Computed properties of Pr2PdO4 (I4/mmm)

Pr2PdO4 was derived from Pr2CuO4 (I4/mmm) by replacing Cu by Pd.

VASP relaxed the cell in PBEsol, with PBE PAW potentials (O, Pd, Pr), a 520 eV cutoff, Gaussian smearing of 0.1 eV. A copy was also relaxed with the machine-learned potential CHGNet 0.3.0 and r2SCAN (VASP).

Computing times, on virtual CPUs of a shared server
Method | k-points | Work | Runs | Total CPU time
PBEsol (VASP) | 10×10×10 | 5 cells of 7 atoms, relaxed | 38 | 9.9 h
r2SCAN (VASP) | 10×10×10 | 2 cells of 7 atoms, relaxed | 16 | 6 h
CHGNet 0.3.0 | n/a | 5 cells of 7 atoms, relaxed, some with phonons and elastic constants | 63 | 0.3 min
This crystal was computed as one of a series. A total includes any relaxation, mostly from another method's geometry, and further runs for band edges, spin states, other properties or references, whose cells and meshes can differ.

A machine-learned potential finds that this structure, once disturbed, distorts and gains at least 36 meV per atom. PBEsol: Without U the 4f levels lie too near the Fermi level. r2SCAN: The 4f electrons are frozen in the core as in Pr3+, so there are no 4f levels or moments. The density of states is a broadened average over interpolated bands, and can be 20% or more from the value at the Fermi level itself.

The crystal is tetragonal (I4/mmm). Its primitive cell in extended XYZ format, in Å:
7
Lattice="0 0 3.9854 -3.9854 0 0 1.9927 -5.7727 1.9927" pbc="T T T"
O -1.993 -2.886 3.985
O 0 -2.886 1.993
O 0 0 1.993
O -1.993 0 0
Pd 0 0 0
Pr 0 -4.073 3.985
Pr -1.993 -1.7 1.993

Property | PBEsol | CHGNet 0.3.0 | r2SCAN
Formation energy (eV/atom) | −2.525 | n/a | −2.787
Volume per atom (Å³) | 13.10 | 14.87 | 14.49
Bulk modulus (GPa) | n/a | 119 | n/a
Density of states at E_F (states/eV per atom) | 3.82 | n/a | 0.25

It has no band gap in PBEsol, and the states at the Fermi level are mainly Pr f.

At 0 K, CHGNet 0.3.0 finds it unstable, with imaginary vibration at the zone centre (down to 220i cm⁻¹).